Tetragonal TaNi2Al2Ge from first principles

TaNi2Al2Ge was modelled from TaNi2Al3 (P4/mmm) by replacing 33.3% of the Al by Ge in an ordered pattern.

Structure relaxed by r2SCAN in our DFT code. Relaxed separately: the hybrid HSE06 (our DFT code), PBEsol (our DFT code) and the hybrid HSEsol (our DFT code).

Computing times, on virtual CPUs of a shared AMD EPYC server
Method | k-points | One run
r2SCAN (our DFT code) | 7×7×7 | 69 s on 1 CPU
r2SCAN (VASP) | 7×7×7 | not given
PBEsol (our DFT code) | 7×7×7 | 31 s on 1 CPU
SCAN (VASP) | 7×7×7 | not given
HSE06 (our DFT code) | 7×7×7 | 70 s on 8 CPUs
HSEsol (our DFT code) | 7×7×7 | 73 s on 8 CPUs
One run is the wall time to compute the 12-atom cell from scratch, at fixed geometry with those k-points, plus any analysis of its bands, orbitals and charges, which differs between methods.

The properties listed below are for a state with no moment on Ni. HSE06 tends to make a metal's bands too wide and its moments too large, so a GGA is often nearer to measurement. HSEsol tends to make a metal's bands too wide and its moments too large, so a GGA is often nearer to measurement. HSEsol is HSE06's screened hybrid on PBEsol in place of PBE. The density of states is a broadened average over interpolated bands, and can be 20% or more from the value at the Fermi level itself.

The crystal is tetragonal (I4/mmm). Its primitive cell in POSCAR format:
TaNi2Al2Ge
1.0
-2.8278 2.8278 0
-2.8278 -2.8278 0
2.8278 0 9.9878
Al Ge Ni Ta
4 2 4 2
Direct
0.25 0.75 0.5
0.75 0.25 0.5
0.6044 0.1044 0.2087
0.8956 0.3956 0.7913
0.1011 0.6011 0.2023
0.3989 0.8989 0.7977
0.1758 0.1758 0.3516
0.6758 0.6758 0.3516
0.3242 0.3242 0.6484
0.8242 0.8242 0.6484
0 0 0
0.5 0.5 0

At 0 K, PBEsol finds no imaginary vibration at the zone centre.

Property | r2SCAN | HSE06 | PBEsol | HSEsol
Formation energy (eV/atom) | −0.394 | −0.466 | −0.420 | n/a
Volume per atom (Å³) | 13.31 | 13.31 | 13.23 | 13.00
Bulk modulus (GPa) | n/a | n/a | 173 | n/a
Density of states within 0.4 eV of E_F (states/eV per atom) | 0.30 | 0.21 | 0.33 | 0.20
Shear modulus (GPa) | n/a | n/a | 67 | n/a
Debye temperature from elasticity (K) | n/a | n/a | 388 | n/a

It has no band gap in r2SCAN. It has none in HSE06 or HSEsol either. The machine-learned potential SevenNet-l3i5 has no result, as it relaxes the crystal to another structure.